Relaxed structures: PbSe

The outermost plane of Pb on both faces of a (110) film of PbSe was replaced by Mg, Ge or Sn. The film has 8 atoms in its cell. They relaxed, at the in-plane lattice that an earlier step gave it.

A (110) film of PbSe, about 9 Å thick, relaxed in PBEsol:
8
Lattice="4.3144 0 0 0 6.1015 0 0 0 19.5526" pbc="T T F"
Se 2.157 0 6.593
Pb 2.157 3.051 6.665
Pb 0 0 8.471
Se 0 3.051 8.526
Se 2.157 0 11.027
Pb 2.157 3.051 11.082
Pb 0 0 12.888
Se 0 3.051 12.959

A (110) film of PbSe, about 9 Å thick, with Mg for the outermost Pb, relaxed in PBEsol:
8
Lattice="4.3144 0 0 0 6.1015 0 0 0 19.3665" pbc="T T F"
Se 2.157 0 6.475
Mg 2.157 3.051 6.951
Pb 0 0 8.336
Se 0 3.051 8.251
Pb 2.157 3.051 11.031
Se 2.157 0 11.115
Mg 0 0 12.415
Se 0 3.051 12.892

A (110) film of PbSe, about 9 Å thick, with Ge for the outermost Pb, relaxed in PBEsol:
8
Lattice="4.3144 0 0 0 6.1015 0 0 0 19.3665" pbc="T T F"
Se 2.157 0 6.6
Ge 2.157 3.051 6.748
Se 0 3.051 8.268
Pb 0 0 8.427
Pb 2.157 3.051 10.94
Se 2.157 0 11.099
Ge 0 0 12.618
Se 0 3.051 12.767

A (110) film of PbSe, about 9 Å thick, with Sn for the outermost Pb, relaxed in PBEsol:
8
Lattice="4.3144 0 0 0 6.1015 0 0 0 19.3665" pbc="T T F"
Se 2.157 0 6.573
Sn 2.157 3.051 6.562
Se 0 3.051 8.325
Pb 0 0 8.424
Pb 2.157 3.051 10.943
Se 2.157 0 11.041
Sn 0 0 12.805
Se 0 3.051 12.794
